Relaxed structures: PtAl4

In PtAl4, every Pt atom was replaced by Cu or Zn. Each began in the structure of PtAl4, and the atoms and the lattice relaxed within its symmetry.

CuAl4 (Ccce), held on the lattice of PtAl4, relaxed in PBEsol:
{"group": "Ccce", "origin": 2, "cell": {"a": 5.452, "b": 11.537, "c": 5.531}, "sites": [["Al", "16i", 0.1868, 0.1169, 0.5569], ["Cu", "4a", 0, 0.25, 0.25]]}
